Orthorhombic La2CeIn2 from first principles

La2CeIn2 was built from La3In2 (Immm) by replacing 33.3% of the La by Ce in an ordered pattern.

How was it computed?
Structure relaxed by PBEsol in the program VASP. Relaxed separately: the machine-learned potential PET-OMat-S.

Computing times, on virtual CPUs of a shared Intel Xeon server
Method | k-points | One run
PBEsol (VASP) | 9×9×9 | 3.9 min on 12 CPUs
PET-OMat-S | n/a | under 1 s on 1 CPU
One run is the wall time to compute the 5-atom cell from scratch, at fixed geometry with those k-points, plus any analysis of its bands, orbitals and charges, which differs between methods.

The density of states is a broadened average over interpolated bands, and can be 20% or more from the value at the Fermi level itself. The spins were started parallel, and another order may lie lower.

What does the calculation predict?
Property | Method and value
Formation energy (eV/atom) | PBEsol gives −0.317, PET-OMat-S gives −0.343
Spin moment per atom (μB) | PBEsol gives 0.15
Volume per atom (Å³) | PBEsol gives 29.82, PET-OMat-S gives 32.88
Bulk modulus (GPa) | PET-OMat-S gives 37
Density of states within 0.4 eV of E_F (states/eV per atom) | PBEsol gives 2.62

It has no band gap in PBEsol, and the states at the Fermi level are mainly Ce f. In GPAW, PBEsol gives a density of states within 0.4 eV of E_F of 2.86 states/eV per atom.

What is known of its stability?
At 0 K, PET-OMat-S finds a vibration that is very soft or unstable.

Where are the atoms?
Orthorhombic, Immm (No. 71), with a = 5.122 Å, b = 7.334 Å, c = 7.937 Å
In 4h (0, 0.200, 1/2)
Ce 2a (0, 0, 0)
La 4j (0, 1/2, 0.198)